NdFeB3C (Pbam)

The starting structure is that of YVB4 (Pbam), with Y replaced by Nd, V replaced by Fe, and the B on one of its sites replaced by C.

VASP relaxed the atoms and the lattice in PBE, with PBE PAW potentials (B, C, Fe_pv, Nd_3), a 520 eV cutoff, Gaussian smearing of 0.1 eV and 5×3×7 k-points along the computed cell's own vectors. The spins are collinear and spin–orbit coupling is left out, so no moment has an orbital part. An atom's moment is the part within a sphere round it, so the atoms' moments needn't add up to the cell's. In a test, such moments on V to Ni lay typically 0.2 to 0.4 μB from measured ordered moments. In a test, a search of spin orders like the one below ended with antiparallel spins for three in four known antiferromagnets, and with parallel ones for seven in eight ferromagnets.

Computing times, on virtual CPUs of a shared server
Method | k-points | Work | Runs | Total CPU time
PBE (VASP) | 5×3×7 | 1 cell of 24 atoms, relaxed | 6 | 2.3 h
A total includes any relaxation, mostly from another method's geometry, and further runs for band edges, spin states, other properties or references, whose cells and meshes can differ.

The 4f electrons of Nd are frozen in the core, as in Nd³⁺, so no computed moment includes theirs. By Hund's rules the free ion has 3.27 μB, from spin and orbit together, and a crystal's field can lower that. The PBE formation energy is against the pure elements, each relaxed by the same method, and has no fitted corrections. In a test on known compounds, such values lay typically 0.05 eV per atom from measured enthalpies, and over 0.18 in one case of ten. It doesn't show whether the crystal is stable against other compounds.

The crystal is orthorhombic, Pbam (No. 55), with a = 5.755 Å, b = 11.283 Å, c = 3.686 Å. These and the sites are of the conventional cell, and the computed one has 24 atoms.

Element | Site | Position | Spin moment in PBE, without the 4f electrons of Nd (μB)
B | 4h | 0.2880, 0.3246, 1/2 | −0.02
B | 4h | 0.3769, 0.0432, 1/2 | −0.01
B | 4h | 0.4774, 0.1880, 1/2 | 0.01
C | 4h | 0.3713, 0.4708, 1/2 | 0.03
Fe | 4g | 0.1243, 0.4133, 0 | 1.83
Nd | 4g | 0.1250, 0.1516, 0 | −0.03

Property | Method and value
Net spin moment of the 24-atom cell, without the 4f electrons of Nd | PBE gives 7.20 μB
Formation energy | PBE gives −0.280 eV/atom
Volume | PBE gives 9.97 Å³ per atom

In PBE the state given has parallel spins, and no gap or one of under 0.1 eV. Its spins started with sizes of 3 μB on Fe. The crystal was first relaxed from a start with parallel spins, and two other patterns of signs were then tried at that geometry. The first state is the one given. The nearest other had antiparallel spins that cancel, and lay 12 meV per atom of Fe above it. An order that wasn't tried may lie lower. The relaxation kept the symmetry of the atoms and their starting spins. Any distortions of under 0.02 Å were then averaged out.